Relaxed structures: AgCu

In AgCu, every Cu atom was replaced by Co, Ni, Ru or Pt. Each began in the structure of AgCu, and the atoms and the lattice relaxed within its symmetry.

AgCu (P4/mmm), unstable to distortion according to a learned potential, relaxed in PBEsol (VASP):
{"group": "P4/mmm", "cell": {"a": 2.782, "c": 3.631}, "sites": [["Ag", "1d", 0.5, 0.5, 0.5], ["Cu", "1a", 0, 0, 0]]}

AgCu (P4/mmm), unstable to distortion according to a learned potential, relaxed in WC (GPAW):
{"group": "P4/mmm", "cell": {"a": 2.784, "c": 3.652}, "sites": [["Ag", "1d", 0.5, 0.5, 0.5], ["Cu", "1a", 0, 0, 0]]}

AgCo (P4/mmm), spin-polarized, unstable to distortion according to a learned potential, relaxed in WC (GPAW):
{"group": "P4/mmm", "cell": {"a": 2.647, "c": 3.941}, "sites": [["Ag", "1d", 0.5, 0.5, 0.5], ["Co", "1a", 0, 0, 0]]}

AgNi (P4/mmm), spin-polarized, unstable to distortion according to a learned potential, relaxed in WC (GPAW):
{"group": "P4/mmm", "cell": {"a": 2.705, "c": 3.707}, "sites": [["Ag", "1d", 0.5, 0.5, 0.5], ["Ni", "1a", 0, 0, 0]]}

AgRu (P4/mmm), spin-polarized, unstable to distortion according to a learned potential, relaxed in WC (GPAW):
{"group": "P4/mmm", "cell": {"a": 2.627, "c": 4.372}, "sites": [["Ag", "1d", 0.5, 0.5, 0.5], ["Ru", "1a", 0, 0, 0]]}

AgPt (P4/mmm), relaxed in WC (GPAW):
{"group": "P4/mmm", "cell": {"a": 2.762, "c": 4.158}, "sites": [["Ag", "1d", 0.5, 0.5, 0.5], ["Pt", "1a", 0, 0, 0]]}

AgRu (P4/mmm), held on the lattice of AgCu, relaxed in PBEsol (VASP):
{"group": "P4/mmm", "cell": {"a": 2.782, "c": 3.631}, "sites": [["Ag", "1d", 0.5, 0.5, 0.5], ["Ru", "1a", 0, 0, 0]]}

AgRu (P4/mmm), held on the lattice of AgCu, relaxed in WC (GPAW):
{"group": "P4/mmm", "cell": {"a": 2.784, "c": 3.652}, "sites": [["Ag", "1d", 0.5, 0.5, 0.5], ["Ru", "1a", 0, 0, 0]]}
